Relaxed structures: ZrSi

Films of ZrSi with (010) faces were cut to different thicknesses. Each has the bulk's composition, and bare surfaces. The in-plane lattice was held at the bulk's, and all atoms relaxed.

The (010) surface of ZrSi (Pnma), 9.5 Å film, relaxed in PBE (VASP):
20
Lattice="5.322 0 0 0 7.0182 0 0 0 20.6081" pbc="T T F"
Si 3.217 0.27 6.447
Si 4.766 3.779 6.447
Zr 0.602 1.238 6.654
Zr 2.059 4.747 6.654
Zr 3.306 2.274 8.369
Si 0.733 3.223 8.413
Zr 4.677 5.783 8.369
Si 1.928 6.732 8.413
Si 3.392 0.309 10.304
Zr 0.669 1.253 10.304
Si 4.591 3.818 10.304
Zr 1.992 4.762 10.304
Zr 3.306 2.274 12.239
Si 0.733 3.223 12.195
Zr 4.677 5.783 12.239
Si 1.928 6.732 12.195
Zr 0.602 1.238 13.954
Zr 2.059 4.747 13.954
Si 3.217 0.27 14.161
Si 4.766 3.779 14.161
